Relaxed structures: WMo3

In WMo3, every W atom was replaced by Nb or Ru. Each began in the structure of WMo3, and the atoms and the lattice relaxed within its symmetry.

WMo3 (P21/m), unstable to distortion according to a learned potential, relaxed in PBEsol (VASP):
{"group": "P2_1/m", "cell": {"a": 5.259, "b": 2.623, "c": 9.142, "beta": 90.01}, "sites": [["Mo", "2e", 0.1251, 0.25, 0.8752], ["Mo", "2e", 0.1253, 0.25, 0.3748], ["Mo", "2e", 0.3752, 0.75, 0.6252], ["W", "2e", 0.3754, 0.75, 0.1249]]}

NbMo3 (P21/m), unstable to distortion according to a learned potential, relaxed in PBEsol (VASP):
{"group": "P2_1/m", "cell": {"a": 5.25, "b": 2.629, "c": 9.377, "beta": 90.37}, "sites": [["Mo", "2e", 0.1247, 0.25, 0.3773], ["Mo", "2e", 0.1261, 0.25, 0.8725], ["Mo", "2e", 0.3736, 0.75, 0.6225], ["Nb", "2e", 0.3729, 0.75, 0.1274]]}

RuMo3 (P21/m), unstable to distortion according to a learned potential, relaxed in r2SCAN (VASP):
{"group": "P2_1/m", "cell": {"a": 5.433, "b": 2.745, "c": 8.235, "beta": 90.9}, "sites": [["Mo", "2e", 0.1254, 0.75, 0.6408], ["Mo", "2e", 0.1422, 0.75, 0.1036], ["Mo", "2e", 0.367, 0.25, 0.3699], ["Ru", "2e", 0.3757, 0.25, 0.8734]]}

RuMo3 (P21/m), unstable to distortion according to a learned potential, relaxed in PBEsol (VASP):
{"group": "P2_1/m", "cell": {"a": 5.408, "b": 2.738, "c": 8.122, "beta": 90.76}, "sites": [["Mo", "2e", 0.1246, 0.75, 0.6403], ["Mo", "2e", 0.1413, 0.75, 0.1047], ["Mo", "2e", 0.3684, 0.25, 0.3706], ["Ru", "2e", 0.3751, 0.25, 0.8727]]}
